Relaxed structures: IrPd3

One point defect at a time was put into IrPd3: Pd vacancy (site 1 of 2); Ir vacancy; Pd-on-Ir antisite. The perfect cell has 32 atoms. Its lattice was held, and the atoms relaxed.

IrPd3 (I4/mmm), relaxed in r2SCAN (our DFT code):
{"group": "I4/mmm", "cell": {"a": 3.906, "c": 7.671}, "sites": [["Ir", "2a", 0, 0, 0], ["Pd", "2b", 0, 0, 0.5], ["Pd", "4d", 0, 0.5, 0.25]]}

IrPd3 (I4/mmm), relaxed in PBEsol (GPAW):
{"group": "I4/mmm", "cell": {"a": 3.878, "c": 7.644}, "sites": [["Ir", "2a", 0, 0, 0], ["Pd", "2b", 0, 0, 0.5], ["Pd", "4d", 0, 0.5, 0.25]]}

IrPd3 (I4/mmm), relaxed in LDA (our DFT code):
{"group": "I4/mmm", "cell": {"a": 3.846, "c": 7.578}, "sites": [["Ir", "2a", 0, 0, 0], ["Pd", "2b", 0, 0, 0.5], ["Pd", "4d", 0, 0.5, 0.25]]}

A neutral Pd vacancy (site 1 of 2) in IrPd3 (I4/mmm), 32-atom cell, relaxed in r2SCAN (our DFT code):
{"group": "I4/mmm", "cell": {"a": 7.813, "c": 15.343}, "sites": [["Ir", "4d", 0, 0.5, 0.25], ["Ir", "4e", 0, 0, 0.2519], ["Ir", "8h", 0.2479, 0.2479, 0], ["Pd", "2a", 0, 0, 0], ["Pd", "4c", 0, 0.5, 0], ["Pd", "8f", 0.25, 0.25, 0.25], ["Pd", "16n", 0, 0.2438, 0.38], ["Pd", "16n", 0, 0.252, 0.1262]]}

A neutral Pd vacancy (site 1 of 2) in IrPd3 (I4/mmm), 32-atom cell, relaxed in PBEsol (GPAW):
{"group": "I4/mmm", "cell": {"a": 7.755, "c": 15.288}, "sites": [["Ir", "4d", 0, 0.5, 0.25], ["Ir", "4e", 0, 0, 0.2517], ["Ir", "8h", 0.2483, 0.2483, 0], ["Pd", "2a", 0, 0, 0], ["Pd", "4c", 0, 0.5, 0], ["Pd", "8f", 0.25, 0.25, 0.25], ["Pd", "16n", 0, 0.244, 0.3797], ["Pd", "16n", 0, 0.2519, 0.126]]}

A neutral Ir vacancy in IrPd3 (I4/mmm), 32-atom cell, relaxed in r2SCAN (our DFT code):
{"group": "I4/mmm", "cell": {"a": 7.813, "c": 15.343}, "sites": [["Ir", "2b", 0, 0, 0.5], ["Ir", "4c", 0, 0.5, 0], ["Ir", "8f", 0.25, 0.25, 0.25], ["Pd", "4d", 0, 0.5, 0.25], ["Pd", "4e", 0, 0, 0.2488], ["Pd", "8h", 0.2499, 0.2499, 0.5], ["Pd", "16n", 0, 0.2491, 0.1238], ["Pd", "16n", 0, 0.2504, 0.3748]]}

A neutral Ir vacancy in IrPd3 (I4/mmm), 32-atom cell, relaxed in PBEsol (GPAW):
{"group": "I4/mmm", "cell": {"a": 7.755, "c": 15.288}, "sites": [["Ir", "2b", 0, 0, 0.5], ["Ir", "4c", 0, 0.5, 0], ["Ir", "8f", 0.25, 0.25, 0.25], ["Pd", "4d", 0, 0.5, 0.25], ["Pd", "4e", 0, 0, 0.2489], ["Pd", "8h", 0.2499, 0.2499, 0], ["Pd", "16n", 0, 0.2489, 0.1238], ["Pd", "16n", 0, 0.2505, 0.3748]]}

A neutral Pd-on-Ir antisite in IrPd3 (I4/mmm), 32-atom cell, relaxed in r2SCAN (our DFT code):
{"group": "I4/mmm", "cell": {"a": 7.813, "c": 15.343}, "sites": [["Ir", "2b", 0, 0, 0.5], ["Ir", "4c", 0, 0.5, 0], ["Ir", "8f", 0.25, 0.25, 0.25], ["Pd", "2a", 0, 0, 0], ["Pd", "4d", 0, 0.5, 0.25], ["Pd", "4e", 0, 0, 0.2485], ["Pd", "8h", 0.248, 0.248, 0.5], ["Pd", "16n", 0, 0.2491, 0.3743], ["Pd", "16n", 0, 0.253, 0.1257]]}

A neutral Pd-on-Ir antisite in IrPd3 (I4/mmm), 32-atom cell, relaxed in PBEsol (GPAW):
{"group": "I4/mmm", "cell": {"a": 7.755, "c": 15.288}, "sites": [["Ir", "2b", 0, 0, 0.5], ["Ir", "4c", 0, 0.5, 0], ["Ir", "8f", 0.25, 0.25, 0.25], ["Pd", "2a", 0, 0, 0], ["Pd", "4d", 0, 0.5, 0.25], ["Pd", "4e", 0, 0, 0.2487], ["Pd", "8h", 0.2483, 0.2483, 0.5], ["Pd", "16n", 0, 0.2492, 0.3744], ["Pd", "16n", 0, 0.2526, 0.1257]]}

A neutral Pd-on-Ir antisite in IrPd3 (I4/mmm), 32-atom cell, relaxed in LDA (our DFT code):
{"group": "I4/mmm", "cell": {"a": 7.691, "c": 15.157}, "sites": [["Ir", "2b", 0, 0, 0.5], ["Ir", "4c", 0, 0.5, 0], ["Ir", "8f", 0.25, 0.25, 0.25], ["Pd", "2a", 0, 0, 0], ["Pd", "4d", 0, 0.5, 0.25], ["Pd", "4e", 0, 0, 0.2486], ["Pd", "8h", 0.2485, 0.2485, 0.5], ["Pd", "16n", 0, 0.2492, 0.3744], ["Pd", "16n", 0, 0.2527, 0.1256]]}
